Relaxed structures: SrLaAgSe3

In SrLaAgSe3, every La atom was replaced by Sc, Y or Lu. Each began in the structure of SrLaAgSe3, and the atoms and the lattice relaxed within its symmetry.

SrLaAgSe3 (Cmcm), relaxed in r2SCAN+D3(BJ)-ATM:
{"group": "Cmcm", "cell": {"a": 4.275, "b": 13.813, "c": 11.096}, "sites": [["Ag", "4c", 0, 0.4757, 0.75], ["La", "4a", 0, 0, 0], ["Se", "4c", 0, 0.0915, 0.75], ["Se", "8f", 0, 0.3553, 0.5672], ["Sr", "4c", 0, 0.2455, 0.25]]}

SrScAgSe3 (Cmcm), relaxed in r2SCAN+D3(BJ)-ATM:
{"group": "Cmcm", "cell": {"a": 4.063, "b": 13.552, "c": 10.34}, "sites": [["Ag", "4c", 0, 0.4678, 0.75], ["Sc", "4a", 0, 0, 0], ["Se", "4c", 0, 0.086, 0.75], ["Se", "8f", 0, 0.3631, 0.5443], ["Sr", "4c", 0, 0.2446, 0.25]]}

SrYAgSe3 (Cmcm), relaxed in r2SCAN+D3(BJ)-ATM:
{"group": "Cmcm", "cell": {"a": 4.163, "b": 13.73, "c": 10.639}, "sites": [["Ag", "4c", 0, 0.4723, 0.75], ["Se", "4c", 0, 0.0893, 0.75], ["Se", "8f", 0, 0.3588, 0.5549], ["Sr", "4c", 0, 0.2452, 0.25], ["Y", "4a", 0, 0, 0]]}

SrLuAgSe3 (Cmcm), relaxed in r2SCAN+D3(BJ)-ATM:
{"group": "Cmcm", "cell": {"a": 4.122, "b": 13.674, "c": 10.506}, "sites": [["Ag", "4c", 0, 0.4703, 0.75], ["Lu", "4a", 0, 0, 0], ["Se", "4c", 0, 0.0879, 0.75], ["Se", "8f", 0, 0.3604, 0.5502], ["Sr", "4c", 0, 0.2451, 0.25]]}

SrLuAgSe3 (Cmcm), held on the lattice of SrLaAgSe3, relaxed in r2SCAN:
{"group": "Cmcm", "cell": {"a": 4.294, "b": 13.911, "c": 11.17}, "sites": [["Ag", "4c", 0, 0.4742, 0.75], ["Lu", "4a", 0, 0, 0], ["Se", "4c", 0, 0.088, 0.75], ["Se", "8f", 0, 0.3673, 0.5562], ["Sr", "4c", 0, 0.2444, 0.25]]}

SrLuAgSe3 (Cmcm), held on the lattice of SrLaAgSe3, relaxed in PBEsol:
{"group": "Cmcm", "cell": {"a": 4.235, "b": 13.645, "c": 10.993}, "sites": [["Ag", "4c", 0, 0.4734, 0.75], ["Lu", "4a", 0, 0, 0], ["Se", "4c", 0, 0.0879, 0.75], ["Se", "8f", 0, 0.3646, 0.5555], ["Sr", "4c", 0, 0.2428, 0.25]]}

SrLuAgSe3 (Cmcm), held on the lattice of SrLaAgSe3, relaxed in r2SCAN+D3(BJ)-ATM:
{"group": "Cmcm", "cell": {"a": 4.275, "b": 13.814, "c": 11.096}, "sites": [["Ag", "4c", 0, 0.4731, 0.75], ["Lu", "4a", 0, 0, 0], ["Se", "4c", 0, 0.0877, 0.75], ["Se", "8f", 0, 0.3659, 0.5551], ["Sr", "4c", 0, 0.2446, 0.25]]}
